Relaxed structures: PdNi5

In PdNi5, the spins of the Ni atoms were started parallel, alternating in sign from one plane of Ni to the next, or absent. Indices refer to the conventional cell of the ordered crystal (R32). On the hexagonal axes of the simpler crystal in which Ni and Pd aren't told apart, (10-10) is of the type {11-20}. The atoms, the lattice and the sizes of the moments relaxed in each state.

PdNi5 (started in R32), spins alternating (10-10) planes, relaxed in PBE (VASP):
{"group": "C2", "cell": {"a": 7.613, "b": 4.413, "c": 4.888, "beta": 121.16}, "sites": [["Ni", "2b", 0, 0.8234, 0.5], ["Ni", "4c", 0.1639, 0.3344, 0.5022], ["Ni", "4c", 0.167, 0.5025, 0.004], ["Pd", "2a", 0, 0.0029, 0]]}

PdNi5 (R32), no spin, relaxed in PBE (VASP):
{"group": "R32", "cell": {"a": 4.399, "c": 12.551}, "sites": [["Ni", "6c", 0, 0, 0.3322], ["Ni", "9e", 0, 0.6735, 0.5], ["Pd", "3a", 0, 0, 0]]}
